Relaxed structures: Ge2Si

One point defect at a time was put into Ge2Si: Si vacancy (next to 2 Ge and 2 Si); Ge-on-Si antisite (next to 2 Ge and 2 Si); Ge vacancy (site 3 of 4). The perfect cell has 36 atoms. Its lattice was held, and the atoms relaxed.

Ge2Si (C2/m), relaxed in PBEsol (GPAW):
{"group": "C2/m", "cell": {"a": 17.237, "b": 3.961, "c": 7.921, "beta": 103.32}, "sites": [["Ge", "4i", 0.0398, 0.5, 0.1507], ["Ge", "4i", 0.1244, 0, 0.6808], ["Ge", "4i", 0.1255, 0, 0.1936], ["Ge", "4i", 0.2073, 0, 0.9783], ["Si", "4i", 0.0421, 0.5, 0.6402], ["Si", "4i", 0.2107, 0, 0.4806]]}

A neutral Si vacancy (next to 2 Ge and 2 Si) in Ge2Si (C2/m), 36-atom cell, relaxed in PBEsol (GPAW):
35
Lattice="-1.82 -3.9614 7.7094 -6.7987 -1.9807 -7.7032 8.6187 -5.9421 -0.0062" pbc="T T T"
Ge -4.964 -1.959 -6.111
Ge -0.88 -3.962 -5.19
Si 0.486 -5.941 -4.895
Si -4.014 -5.932 -3.944
Si -4.017 -1.981 -3.866
Si -2.731 -3.959 -3.605
Si 1.317 -9.937 -2.659
Si 1.414 -5.944 -2.714
Ge 2.71 -7.963 -2.363
Ge -5.892 -5.944 -2.401
Ge -1.745 -7.987 -1.473
Ge -1.763 -3.898 -1.368
Ge -0.613 -10.207 -1.148
Ge -0.373 -5.947 -1.09
Ge -0.614 -1.681 -1.079
Ge 3.744 -4.037 -0.153
Ge 3.725 -7.867 -0.123
Ge -4.999 -5.953 -0.092
Ge 5.371 -5.967 -0.132
Ge -3.573 -7.926 0.193
Ge -3.607 -3.972 0.283
Ge 0.419 -9.905 1.135
Ge 0.448 -5.942 1.246
Ge 0.442 -1.979 1.178
Ge 1.886 -7.925 1.531
Ge 1.895 -3.979 1.508
Ge 5.959 -5.948 2.371
Ge -2.725 -3.951 2.627
Si -1.327 -1.986 2.839
Si -1.362 -5.934 2.87
Si 2.774 -7.905 3.798
Si 4.089 -5.931 3.985
Ge 4.112 -9.881 4.438
Si -0.523 -5.904 5.075
Ge 0.89 -7.879 5.328

A neutral Ge-on-Si antisite (next to 2 Ge and 2 Si) in Ge2Si (C2/m), 36-atom cell, relaxed in PBEsol (GPAW):
36
Lattice="-1.82 -3.9614 7.7094 -6.7987 -1.9807 -7.7032 8.6187 -5.9421 -0.0062" pbc="T T T"
Ge -4.99 -1.984 -6.22
Ge -0.905 -3.961 -5.25
Si 0.439 -5.942 -4.934
Si -4.041 -5.944 -4
Si -4.064 -2.012 -4.007
Si -2.759 -3.968 -3.71
Si 1.375 -9.907 -2.771
Si 1.38 -5.942 -2.776
Ge 2.718 -7.928 -2.459
Ge -5.893 -5.942 -2.455
Ge -1.811 -7.923 -1.487
Ge -1.813 -3.961 -1.503
Ge -0.409 -9.9 -1.151
Ge -0.414 -5.94 -1.166
Ge -0.412 -1.986 -1.157
Ge 3.616 -7.925 -0.171
Ge -5.003 -5.941 -0.164
Ge 3.613 -3.96 -0.169
Ge -3.613 -7.923 0.17
Ge 5.001 -5.942 0.174
Ge -3.608 -3.962 0.159
Ge 0.416 -9.9 1.168
Ge 0.414 -5.942 1.152
Ge 0.417 -1.984 1.159
Ge 1.812 -7.917 1.486
Ge 1.813 -3.964 1.493
Ge -2.696 -3.961 2.437
Ge 5.891 -5.943 2.463
Si -1.372 -5.946 2.77
Si -1.373 -1.977 2.772
Si 2.736 -7.89 3.7
Ge 4.04 -9.903 4.002
Si 4.041 -5.935 4.007
Si -0.445 -5.938 4.936
Ge 0.897 -7.917 5.251
Ge 4.999 -9.903 6.251

A neutral Ge vacancy (site 3 of 4) in Ge2Si (C2/m), 36-atom cell, relaxed in PBEsol (GPAW):
35
Lattice="-1.82 -3.9614 7.7094 -6.7987 -1.9807 -7.7032 8.6187 -5.9421 -0.0062" pbc="T T T"
Ge -0.938 -3.96 -5.241
Si 0.424 -5.952 -4.983
Si -4.095 -5.95 -4.055
Si -4.083 -1.967 -4.077
Si -2.831 -3.96 -3.675
Si 1.361 -9.923 -2.865
Si 1.317 -5.936 -2.789
Ge 2.711 -7.936 -2.477
Ge -5.907 -5.943 -2.437
Ge -1.854 -7.935 -1.526
Ge -2.161 -3.971 -1.297
Ge -0.416 -9.901 -1.225
Ge -0.536 -5.893 -1.19
Ge -0.536 -2.042 -1.208
Ge 3.843 -8.25 -0.238
Ge -4.755 -5.608 -0.207
Ge 3.572 -3.952 -0.242
Ge -3.673 -7.857 0.142
Ge 4.951 -6.009 0.051
Ge 0.418 -9.898 1.108
Ge 0.404 -5.977 1.085
Ge 0.417 -1.942 1.066
Ge 1.898 -7.95 1.348
Ge -6.723 -5.904 1.359
Ge 1.77 -3.961 1.419
Ge -2.812 -3.954 2.12
Ge 5.867 -5.944 2.363
Si -1.427 -5.906 2.688
Si -1.419 -2.001 2.656
Si 2.738 -7.932 3.612
Si 4.051 -9.907 3.857
Si 4.012 -5.943 3.938
Si -0.518 -5.938 4.896
Ge 0.861 -7.917 5.16
Ge 4.975 -9.896 6.114
